Relaxed structures: NaN3

Hydrostatic pressure was applied to NaN3. The atoms and the lattice relaxed at each pressure.

NaN3 (C2/m), relaxed in PBEsol (VASP):
{"group": "C2/m", "cell": {"a": 6.242, "b": 3.655, "c": 5.354, "beta": 108.91}, "sites": [["N", "2d", 0, 0.5, 0.5], ["N", "4i", 0.094, 0.5, 0.7306], ["Na", "2a", 0, 0, 0]]}

NaN3 (C2/m), relaxed in rev-vdW-DF2 (CP2K):
{"group": "C2/m", "cell": {"a": 6.124, "b": 3.663, "c": 5.22, "beta": 105.03}, "sites": [["N", "2d", 0, 0.5, 0.5], ["N", "4i", 0.1072, 0.5, 0.7249], ["Na", "2a", 0, 0, 0]]}

NaN3 (C2/m), at 1.5 GPa, relaxed in PBEsol (VASP):
{"group": "C2/m", "cell": {"a": 5.95, "b": 3.599, "c": 5.108, "beta": 103.46}, "sites": [["N", "2d", 0, 0.5, 0.5], ["N", "4i", 0.1119, 0.5, 0.7236], ["Na", "2a", 0, 0, 0]]}

NaN3 (C2/m), at 1.5 GPa, relaxed in rev-vdW-DF2 (CP2K):
{"group": "C2/m", "cell": {"a": 5.936, "b": 3.593, "c": 5.087, "beta": 102.39}, "sites": [["N", "2d", 0, 0.5, 0.5], ["N", "4i", 0.1157, 0.5, 0.7211], ["Na", "2a", 0, 0, 0]]}

NaN3 (C2/m), at 3 GPa, relaxed in PBEsol (VASP):
{"group": "C2/m", "cell": {"a": 5.786, "b": 3.547, "c": 5.01, "beta": 101.2}, "sites": [["N", "2d", 0, 0.5, 0.5], ["N", "4i", 0.1179, 0.5, 0.7202], ["Na", "2a", 0, 0, 0]]}

NaN3 (C2/m), at 3 GPa, relaxed in rev-vdW-DF2 (CP2K):
{"group": "C2/m", "cell": {"a": 5.807, "b": 3.536, "c": 5.021, "beta": 101.0}, "sites": [["N", "2d", 0, 0.5, 0.5], ["N", "4i", 0.1194, 0.5, 0.7193], ["Na", "2a", 0, 0, 0]]}

NaN3 (C2/m), at 4.5 GPa, relaxed in PBEsol (VASP):
{"group": "C2/m", "cell": {"a": 5.67, "b": 3.502, "c": 4.952, "beta": 99.81}, "sites": [["N", "2d", 0, 0.5, 0.5], ["N", "4i", 0.1214, 0.5, 0.7182], ["Na", "2a", 0, 0, 0]]}

NaN3 (C2/m), at 4.5 GPa, relaxed in rev-vdW-DF2 (CP2K):
{"group": "C2/m", "cell": {"a": 5.708, "b": 3.488, "c": 4.972, "beta": 99.98}, "sites": [["N", "2d", 0, 0.5, 0.5], ["N", "4i", 0.1223, 0.5, 0.7179], ["Na", "2a", 0, 0, 0]]}

NaN3 (C2/m), at 6 GPa, relaxed in PBEsol (VASP):
{"group": "C2/m", "cell": {"a": 5.582, "b": 3.462, "c": 4.909, "beta": 98.84}, "sites": [["N", "2d", 0, 0.5, 0.5], ["N", "4i", 0.1239, 0.5, 0.7168], ["Na", "2a", 0, 0, 0]]}

NaN3 (C2/m), at 6 GPa, relaxed in rev-vdW-DF2 (CP2K):
{"group": "C2/m", "cell": {"a": 5.628, "b": 3.445, "c": 4.935, "beta": 99.23}, "sites": [["N", "2d", 0, 0.5, 0.5], ["N", "4i", 0.1244, 0.5, 0.7169], ["Na", "2a", 0, 0, 0]]}
